Relaxed structures: Hf2ZrTiO8

Biaxial strain was applied to Hf2ZrTiO8 in the (001) plane. Positive strain is tensile. Indices refer to the conventional cell of the ordered crystal (Pmm2). The atoms and the rest of the lattice relaxed, so that the only stress is the imposed one.

Hf2ZrTiO8 (Pmm2), relaxed in PBE (VASP):
{"group": "Pmm2", "cell": {"a": 3.971, "b": 6.368, "c": 9.519}, "sites": [["Hf", "1a", 0, 0, 0.3522], ["Hf", "1c", 0.5, 0, 0.6349], ["O", "1a", 0, 0, 0.5745], ["O", "1b", 0, 0.5, 0.9326], ["O", "1c", 0.5, 0, 0.4096], ["O", "1d", 0.5, 0.5, 0.0956], ["O", "2g", 0, 0.2592, 0.2419], ["O", "2h", 0.5, 0.2482, 0.7526], ["Ti", "1b", 0, 0.5, 0.1398], ["Zr", "1d", 0.5, 0.5, 0.8718]]}

Hf2ZrTiO8 (Pmm2), -2% biaxial strain in the (001) plane, relaxed in PBE (VASP):
{"group": "Pmm2", "cell": {"a": 3.891, "b": 6.24, "c": 9.82}, "sites": [["Hf", "1a", 0, 0, 0.3531], ["Hf", "1c", 0.5, 0, 0.6346], ["O", "1a", 0, 0, 0.5718], ["O", "1b", 0, 0.5, 0.9354], ["O", "1c", 0.5, 0, 0.4135], ["O", "1d", 0.5, 0.5, 0.0928], ["O", "2g", 0, 0.2588, 0.2417], ["O", "2h", 0.5, 0.2487, 0.7523], ["Ti", "1b", 0, 0.5, 0.139], ["Zr", "1d", 0.5, 0.5, 0.8719]]}

Hf2ZrTiO8 (Pmm2), -1% biaxial strain in the (001) plane, relaxed in PBE (VASP):
{"group": "Pmm2", "cell": {"a": 3.931, "b": 6.304, "c": 9.669}, "sites": [["Hf", "1a", 0, 0, 0.3527], ["Hf", "1c", 0.5, 0, 0.6348], ["O", "1a", 0, 0, 0.5732], ["O", "1b", 0, 0.5, 0.934], ["O", "1c", 0.5, 0, 0.4116], ["O", "1d", 0.5, 0.5, 0.0942], ["O", "2g", 0, 0.2591, 0.2418], ["O", "2h", 0.5, 0.2485, 0.7524], ["Ti", "1b", 0, 0.5, 0.1393], ["Zr", "1d", 0.5, 0.5, 0.8718]]}

Hf2ZrTiO8 (Pmm2), +1% biaxial strain in the (001) plane, relaxed in PBE (VASP):
{"group": "Pmm2", "cell": {"a": 4.011, "b": 6.431, "c": 9.37}, "sites": [["Hf", "1a", 0, 0, 0.3517], ["Hf", "1c", 0.5, 0, 0.6352], ["O", "1a", 0, 0, 0.5759], ["O", "1b", 0, 0.5, 0.9311], ["O", "1c", 0.5, 0, 0.4077], ["O", "1d", 0.5, 0.5, 0.0971], ["O", "2g", 0, 0.2594, 0.242], ["O", "2h", 0.5, 0.248, 0.7527], ["Ti", "1b", 0, 0.5, 0.1403], ["Zr", "1d", 0.5, 0.5, 0.8716]]}

Hf2ZrTiO8 (Pmm2), +2% biaxial strain in the (001) plane, relaxed in PBE (VASP):
{"group": "Pmm2", "cell": {"a": 4.05, "b": 6.495, "c": 9.223}, "sites": [["Hf", "1a", 0, 0, 0.351], ["Hf", "1c", 0.5, 0, 0.6355], ["O", "1a", 0, 0, 0.5773], ["O", "1b", 0, 0.5, 0.9296], ["O", "1c", 0.5, 0, 0.4056], ["O", "1d", 0.5, 0.5, 0.0986], ["O", "2g", 0, 0.2596, 0.2421], ["O", "2h", 0.5, 0.2478, 0.753], ["Ti", "1b", 0, 0.5, 0.1409], ["Zr", "1d", 0.5, 0.5, 0.8714]]}

Hf2ZrTiO8 (Pmm2), +2% biaxial strain in the (001) plane, other dimensions held, relaxed in PBE (VASP):
{"group": "Pmm2", "cell": {"a": 4.05, "b": 6.495, "c": 9.519}, "sites": [["Hf", "1a", 0, 0, 0.3521], ["Hf", "1c", 0.5, 0, 0.6355], ["O", "1a", 0, 0, 0.5745], ["O", "1b", 0, 0.5, 0.9325], ["O", "1c", 0.5, 0, 0.4093], ["O", "1d", 0.5, 0.5, 0.0943], ["O", "2g", 0, 0.2597, 0.2425], ["O", "2h", 0.5, 0.2478, 0.7525], ["Ti", "1b", 0, 0.5, 0.1407], ["Zr", "1d", 0.5, 0.5, 0.8711]]}
